Tetragonal In2GaF5 from first principles

This crystal was modelled from In2AlF5 (I4mm) by replacing Al by Ga.

r2SCAN+rVV10: meta-GGA DFT (our DFT code), gave the structure
HSE06: hybrid DFT (VASP), at the r2SCAN+rVV10 geometry
rVV10: plane-wave DFT (our DFT code), relaxed for itself
rMGGAC: meta-GGA DFT (VASP), at the r2SCAN+rVV10 geometry

Computing times, on virtual CPUs of a shared AMD EPYC server
Method | k-points | One run
r2SCAN+rVV10 (our DFT code) | 6×6×6 | 42 s on 1 CPU
r2SCAN+rVV10 (VASP) | 6×6×6 | not given
rVV10 (our DFT code) | 6×6×6 | 31 s on 1 CPU
r2SCAN (VASP) | 6×6×6 | not given
rMGGAC (VASP) | 6×6×6 | not given
r2SCAN0 (VASP) | 3×3×3 | not given
HSE06 (VASP) | 3×3×3 | not given
HSE06+BSE (VASP) | 8×8×8 | not given
One run is the wall time to compute the 8-atom cell from scratch, at fixed geometry with those k-points, plus any analysis of its bands, orbitals and charges, which differs between methods. The time of a method with +BSE in its name includes its semilocal bands and screening, but not the run whose gap it borrows.

rMGGAC is the meta-GGA MGGAC with a revised correlation, which also depends on the kinetic energy density.

The crystal is tetragonal (I4mm). Its primitive cell in extended XYZ format, in Å:
8
Lattice="-2.9258 2.9258 4.4181 2.9258 -2.9258 4.4181 2.9258 2.9258 -4.4181" pbc="T T T"
F 0 0 3.687
F 1.268 1.268 1.371
F 1.658 -1.658 5.789
F 1.658 1.658 5.789
F -1.658 1.658 5.789
Ga 0 0 1.895
In 2.926 0 4.341
In 0 2.926 4.341

In has 4 F at 2.54 Å; Ga has 5 F at 1.79 to 1.87 Å.

Property | Method and value
Band gap (eV) | r2SCAN+rVV10 gives 2.73, HSE06 gives 3.34, rVV10 gives 2.62, rMGGAC gives 2.31
Formation energy (eV/atom) | r2SCAN+rVV10 gives −2.300, rVV10 gives −2.213
Volume per atom (Å³) | r2SCAN+rVV10 gives 18.91, rVV10 gives 19.87
Bulk modulus (GPa) | rVV10 gives 14
Harmonic-mean electron mass (m_e) | r2SCAN+rVV10 gives 0.576
Harmonic-mean hole mass (m_e) | r2SCAN+rVV10 gives 1.37, rVV10 gives 1.52

In r2SCAN+rVV10 the gap is indirect; the valence edge is mainly In s. r2SCAN0 typically makes a semiconductor's gap 0.7 eV too wide. The hybrid r2SCAN0 in the program VASP disagrees on the band gap, giving 4.19 eV. Excitons were added by the Bethe-Salpeter equation (HSE06+BSE, in VASP), on PBEsol bands moved rigidly to the gap of HSE06. In tests, such excitons' binding energies lay up to 35% above those of published calculations. The ions are held still. In a polar crystal their screening weakens the real binding, at times severalfold if it is well under 1 eV. The equation's k-mesh and limited bands can put its refractive index 5% off, or 10% near the absorption edge. HSE06's gap is often 1 to 3 eV too narrow in a wide-gap crystal, and about 1 eV in a thin film, which puts the excitons too low by as much, and an index up to 15% too high. In HSE06+BSE, the lowest direct exciton's binding energy is 0.46 eV and the mean refractive index at 589 nm is 2.25. The binding energy counts from the smallest direct gap, and that exciton is dark or weak.

At 0 K, r2SCAN+rVV10 finds no imaginary vibration at the zone centre.